Relaxed structures: Nb2MoVS8

One point defect at a time was put into Nb2MoVS8: S vacancy (next to 2 Mo and 1 Nb); Nb vacancy (site 2 of 2). The perfect cell has 24 atoms. Its lattice was held, and the atoms relaxed.

Nb2MoVS8 (Pmm2), spin-polarized, relaxed in r2SCAN+D3(BJ):
{"group": "Pmm2", "cell": {"a": 3.266, "b": 12.135, "c": 5.649}, "sites": [["Mo", "1d", 0.5, 0.5, 0.8356], ["Nb", "1b", 0, 0.5, 0.328], ["Nb", "1c", 0.5, 0, 0.1672], ["S", "2g", 0, 0.1272, 0.3427], ["S", "2g", 0, 0.3745, 0.6711], ["S", "2h", 0.5, 0.1236, 0.8257], ["S", "2h", 0.5, 0.3716, 0.1613], ["V", "1a", 0, 0, 0.6674]]}

A neutral S vacancy (next to 2 Mo and 1 Nb) in Nb2MoVS8 (Pmm2), 24-atom cell, spin-polarized, relaxed in r2SCAN+D3(BJ):
23
Lattice="-3.266 0 -5.649 3.266 0 -5.649 0 -12.1352 0" pbc="T T T"
Nb 0 -6.063 -9.477
S 0 -10.592 -9.35
S 0 -1.546 -9.354
S 0 -4.707 -7.52
V 0 -0.007 -7.523
S -1.632 -10.641 -6.63
S 1.632 -10.641 -6.63
Mo -1.676 -6.045 -6.571
Mo 1.676 -6.045 -6.571
S -1.629 -1.506 -6.627
S 1.629 -1.506 -6.627
S -1.613 -7.608 -4.753
S 1.613 -7.608 -4.753
S -1.671 -4.486 -4.76
S 1.671 -4.486 -4.76
Nb -1.633 -0.002 -4.701
Nb 1.633 -0.002 -4.701
Nb 0 -6.029 -3.777
S 0 -10.594 -3.706
S 0 -1.546 -3.71
S 0 -7.575 -1.867
V 0 -0.009 -1.875
S 0 -4.502 -1.831

A neutral S vacancy (next to 2 Mo and 1 Nb) in Nb2MoVS8 (Pmm2), 24-atom cell, spin-polarized, relaxed in rVV10:
23
Lattice="-3.307 0 -5.7235 3.307 0 -5.7235 0 -12.208 0" pbc="T T T"
Nb 0 -6.1 -9.613
S 0 -10.645 -9.466
S 0 -1.558 -9.468
V 0 -12.207 -7.621
S 0 -4.745 -7.627
S -1.654 -10.695 -6.716
S 1.654 -10.695 -6.716
Mo -1.701 -6.087 -6.659
Mo 1.701 -6.087 -6.659
S -1.649 -1.517 -6.715
S 1.649 -1.517 -6.715
S -1.632 -7.672 -4.817
S 1.632 -7.672 -4.817
S -1.687 -4.5 -4.827
S 1.687 -4.5 -4.827
Nb -1.653 0.001 -4.757
Nb 1.653 0.001 -4.757
Nb 0 -6.066 -3.829
S 0 -1.56 -3.75
S 0 -10.647 -3.746
S 0 -7.644 -1.893
S 0 -4.518 -1.863
V 0 -0.006 -1.9

A neutral Nb vacancy (site 2 of 2) in Nb2MoVS8 (Pmm2), 24-atom cell, spin-polarized, relaxed in r2SCAN+D3(BJ):
{"group": "Amm2", "cell": {"a": 12.135, "b": 6.532, "c": 11.298}, "sites": [["Mo", "2b", 0.5, 0, 0.3316], ["Mo", "2b", 0.5, 0, 0.8313], ["Nb", "2a", 0, 0, 0.6666], ["Nb", "4e", 0.5, 0.2491, 0.5863], ["S", "4c", 0.0842, 0, 0.3179], ["S", "4c", 0.123, 0, 0.8451], ["S", "4c", 0.3711, 0, 0.6694], ["S", "4c", 0.3712, 0, 0.169], ["S", "8f", 0.1297, 0.2323, 0.5765], ["S", "8f", 0.3745, 0.2499, 0.4145], ["V", "4d", 0, 0.2377, 0.9323]]}

A neutral Nb vacancy (site 2 of 2) in Nb2MoVS8 (Pmm2), 24-atom cell, spin-polarized, relaxed in rVV10:
{"group": "Amm2", "cell": {"a": 12.208, "b": 6.614, "c": 11.447}, "sites": [["Mo", "2b", 0.5, 0, 0.3323], ["Mo", "2b", 0.5, 0, 0.8319], ["Nb", "2a", 0, 0, 0.6619], ["Nb", "4e", 0.5, 0.249, 0.5852], ["S", "4c", 0.0862, 0, 0.3216], ["S", "4c", 0.1221, 0, 0.8429], ["S", "4c", 0.3704, 0, 0.6692], ["S", "4c", 0.3706, 0, 0.1688], ["S", "8f", 0.1323, 0.2367, 0.5756], ["S", "8f", 0.373, 0.2498, 0.9142], ["V", "4d", 0, 0.244, 0.9363]]}
